Relaxed structures: YN

In YN, one Y atom in 16 was replaced by Mg, Sc or Pb. All runs used one cell of 32 atoms, in which the atoms and the lattice relaxed.

Mg substituting for Y in YN (Fm-3m), 1 in 16, relaxed in r2SCAN (VASP):
{"group": "Im-3m", "cell": {"a": 9.755}, "sites": [["Mg", "2a", 0, 0, 0], ["N", "8c", 0.25, 0.25, 0.25], ["N", "12d", 0, 0.25, 0.5], ["N", "12e", 0, 0, 0.2522], ["Y", "6b", 0, 0, 0.5], ["Y", "24h", 0, 0.2477, 0.2477]]}

Mg substituting for Y in YN (Fm-3m), 1 in 16, relaxed in PBEsol (VASP):
{"group": "Im-3m", "cell": {"a": 9.677}, "sites": [["Mg", "2a", 0, 0, 0], ["N", "8c", 0.25, 0.25, 0.25], ["N", "12d", 0, 0.25, 0.5], ["N", "12e", 0, 0, 0.2529], ["Y", "6b", 0, 0, 0.5], ["Y", "24h", 0, 0.2479, 0.2479]]}

Sc substituting for Y in YN (Fm-3m), 1 in 16, relaxed in r2SCAN (VASP):
{"group": "Im-3m", "cell": {"a": 9.75}, "sites": [["N", "8c", 0.25, 0.25, 0.25], ["N", "12d", 0, 0.25, 0.5], ["N", "12e", 0, 0, 0.2443], ["Sc", "2a", 0, 0, 0], ["Y", "6b", 0, 0, 0.5], ["Y", "24h", 0, 0.2487, 0.2487]]}

Sc substituting for Y in YN (Fm-3m), 1 in 16, relaxed in PBEsol (VASP):
{"group": "Im-3m", "cell": {"a": 9.668}, "sites": [["N", "8c", 0.25, 0.25, 0.25], ["N", "12d", 0, 0.25, 0.5], ["N", "12e", 0, 0, 0.2443], ["Sc", "2a", 0, 0, 0], ["Y", "6b", 0, 0, 0.5], ["Y", "24h", 0, 0.2487, 0.2487]]}

Pb substituting for Y in YN (Fm-3m), 1 in 16, spin-polarized, relaxed in r2SCAN (VASP):
{"group": "Im-3m", "cell": {"a": 9.814}, "sites": [["N", "8c", 0.25, 0.25, 0.25], ["N", "12d", 0, 0.25, 0.5], ["N", "12e", 0, 0, 0.2606], ["Pb", "2a", 0, 0, 0], ["Y", "6b", 0, 0, 0.5], ["Y", "24h", 0, 0.2503, 0.2503]]}

Pb substituting for Y in YN (Fm-3m), 1 in 16, spin-polarized, relaxed in PBEsol (VASP) (doubtful):
{"group": "Im-3m", "cell": {"a": 9.726}, "sites": [["N", "8c", 0.25, 0.25, 0.25], ["N", "12d", 0, 0.25, 0.5], ["N", "12e", 0, 0, 0.2597], ["Pb", "2a", 0, 0, 0], ["Y", "6b", 0, 0, 0.5], ["Y", "24h", 0, 0.2504, 0.2504]]}
